Relaxed structures: Cs3Rb3O2Br2

Biaxial strain was applied to Cs3Rb3O2Br2 in the (001) plane. Positive strain is tensile. The atoms and the rest of the lattice relaxed, so that the only stress is the imposed one.

Cs3Rb3O2Br2 (Fmmm), -1.5% biaxial strain in the (001) plane, relaxed in PBE (VASP):
{"group": "Fmmm", "cell": {"a": 10.994, "b": 11.312, "c": 11.874}, "sites": [["Br", "8d", 0.25, 0, 0.25], ["Cs", "4b", 0, 0, 0.5], ["Cs", "8c", 0, 0.25, 0.25], ["O", "8h", 0, 0.2447, 0], ["Rb", "4a", 0, 0, 0], ["Rb", "8e", 0.25, 0.25, 0]]}

Cs3Rb3O2Br2 (Fmmm), +1.5% biaxial strain in the (001) plane, relaxed in PBE (VASP):
{"group": "Fmmm", "cell": {"a": 11.328, "b": 11.657, "c": 11.72}, "sites": [["Br", "8d", 0.25, 0, 0.25], ["Cs", "4b", 0, 0, 0.5], ["Cs", "8c", 0, 0.25, 0.25], ["O", "8h", 0, 0.2448, 0], ["Rb", "4a", 0, 0, 0], ["Rb", "8e", 0.25, 0.25, 0]]}

Cs3Rb3O2Br2 (Fmmm), +3% biaxial strain in the (001) plane, relaxed in PBE (VASP):
{"group": "Fmmm", "cell": {"a": 11.496, "b": 11.654, "c": 11.829}, "sites": [["Br", "8e", 0.25, 0.25, 0], ["Cs", "4b", 0, 0, 0.5], ["Cs", "8c", 0, 0.25, 0.25], ["O", "8i", 0, 0, 0.2448], ["Rb", "4a", 0, 0, 0], ["Rb", "8d", 0.25, 0, 0.25]]}

Cs3Rb3O2Br2 (Fmmm), +3% biaxial strain in the (001) plane, other dimensions held, relaxed in PBE (VASP):
{"group": "Fmmm", "cell": {"a": 11.496, "b": 11.793, "c": 11.829}, "sites": [["Br", "8e", 0.25, 0.25, 0], ["Cs", "4b", 0, 0, 0.5], ["Cs", "8c", 0, 0.25, 0.25], ["O", "8i", 0, 0, 0.2449], ["Rb", "4a", 0, 0, 0], ["Rb", "8d", 0.25, 0, 0.25]]}
